ZnAgAl2 (P4/mmm)

This crystal was built from PdAgAl2 (P4/mmm) by replacing Pd by Zn.

Method
Our DFT code relaxed the cell in r2SCAN, with our DFT code's soft PAW datasets, plane waves to 500 eV, Gaussian smearing of 0.1 eV. A copy was also relaxed with PBEsol (our DFT code).

Computing times, on virtual CPUs of a shared AMD EPYC server
Method | k-points | One run
r2SCAN (our DFT code) | 12×12×6 | 35 s on 1 CPU
PBEsol (our DFT code) | 12×12×6 | 22 s on 1 CPU
SCAN (VASP) | 12×12×6 | not given
v2-sregTM (VASP) | 12×12×6 | not given
HSEsol (our DFT code) | 10×10×5 | 57 s on 2 CPUs
HSE06 (our DFT code) | 10×10×5 | 58 s on 2 CPUs
One run is the wall time to compute the 4-atom cell from scratch, at fixed geometry with those k-points, plus any analysis of its bands, orbitals and charges, which differs between methods.

The cell's proportions changed by 34% as it relaxed. The plasma energy is the unscreened one, from the bands' slopes on the Fermi surface, which was sampled on a fine grid of its own, and not on the k-mesh. It is not the plasmon's energy, which is shifted by transitions between bands. Among metals that have been measured, Drude fits to optical data mostly come within 10% of such values for simple and noble metals. They are up to about 40% lower for transition metals and their compounds, and lower still for strongly correlated ones. The mean over directions is a root mean square. The product ρλ of resistivity and mean free path follows from the Fermi surface alone, which was sampled on a fine grid of its own, and not on the k-mesh. It assumes one mean free path λ for all electrons, and gives neither ρ nor λ by itself. The smaller it is, the less resistivity a thin film's or wire's surfaces add. As a guide to real films it is rough: among metals that have been measured, fits to resistivity against thickness match it for some, and are larger for most, at times tenfold. The mean over directions is a harmonic one.

Properties
Formation energy (eV/atom): r2SCAN gives 0.044, PBEsol gives 0.000
Volume per atom (Å³): r2SCAN gives 16.01, PBEsol gives 15.86
Drude plasma energy (mean over directions), in eV: r2SCAN gives 9.85, PBEsol gives 9.90
Resistivity times mean free path, ρλ (mean over directions), in 10⁻¹⁶ Ω m²: r2SCAN gives 6.9, PBEsol gives 6.7

It has no band gap in r2SCAN. It has none in HSEsol or HSE06 either.

Stability
At 0 K, PBEsol finds an imaginary vibration in a supercell of 576 atoms, which may only come from too few k-points. In r2SCAN it is unstable against its elements.

Structure
Tetragonal, P4/mmm (No. 123), with a = 2.818 Å, c = 8.066 Å
Al 2h (1/2, 1/2, 0.245)
Zn 1a (0, 0, 0)
Ag 1b (0, 0, 1/2)